Relaxed structures: Zn2SiO4

In Zn2SiO4, every Zn atom was replaced by Mg or Cd. Each began in the structure of Zn2SiO4, and the atoms and the lattice relaxed within its symmetry.

Cd2SiO4 (Pbam), held on the lattice of Zn2SiO4, relaxed in PBEsol (VASP):
{"group": "Pbam", "cell": {"a": 4.926, "b": 9.368, "c": 2.778}, "sites": [["Cd", "4h", 0.0522, 0.3282, 0.5], ["O", "4g", 0.1064, 0.8277, 0], ["O", "4h", 0.22, 0.037, 0.5], ["Si", "2a", 0, 0, 0]]}
